Hexagonal V7Os6C8 from first principles

The starting structure is that of Ta7Ru6B8 (P6/m), with Ta replaced by V, B replaced by C, and Ru replaced by Os.

VASP relaxed the atoms and the lattice in PBE, with PBE PAW potentials (C, V_pv, Os), a 520 eV cutoff, Gaussian smearing of 0.1 eV and 3×3×9 k-points along the computed cell's own vectors. The spins are collinear and spin–orbit coupling is left out, so no moment has an orbital part. An atom's moment is the part within a sphere round it, so the atoms' moments needn't add up to the cell's.

Computing times, on virtual CPUs of a shared Intel Xeon server
Method | k-points | Work | Runs | Total CPU time
PBE (VASP) | 3×3×9 | 1 cell of 21 atoms, relaxed | 4 | 97 min
A total includes any relaxation, mostly from another method's geometry, and further runs for band edges, spin states, other properties or references, whose cells and meshes can differ.

A machine-learned potential finds that the relaxed structure, once disturbed, distorts and gains about 60 meV per atom or more. The PBE formation energy is against the pure elements, each relaxed by the same method, and has no fitted corrections. In a test on known compounds, such values lay typically 0.05 eV per atom from measured enthalpies, and over 0.18 in one case of ten.

The crystal is hexagonal, P6/m (No. 175), with a = 9.329 Å, c = 2.863 Å. These and the sites are of the conventional cell, and the computed one has 21 atoms.

Element | Site | Position | Spin moment in PBE (μB)
C | 2c | 1/3, 2/3, 0 | 0.00
C | 6k | 0.0578, 0.2000, 1/2 | 0.00
V | 1a | 0, 0, 0 | 0.00
V | 6j | 0.3321, 0.0829, 0 | 0.00
Os | 6k | 0.1485, 0.5218, 1/2 | 0.00

Property | Method and value
Net spin moment of the 21-atom cell | PBE gives 0.00 μB
Formation energy | PBE gives 0.252 eV/atom
Volume | PBE gives 10.28 Å³ per atom

In PBE the state given has no atom with a moment of 0.1 μB or more, and no gap or one of under 0.1 eV. Its spins started with sizes of 2.5 μB on V. The crystal was first relaxed from a start with parallel spins, and two other patterns of signs were then tried at that geometry. Both ended with much the same moments as the first. An order that wasn't tried may lie lower. The relaxation kept the symmetry of the atoms and their starting spins. Any distortions of under 0.02 Å were then averaged out.

As the formation energy is positive, the crystal is unstable against its elements in this method.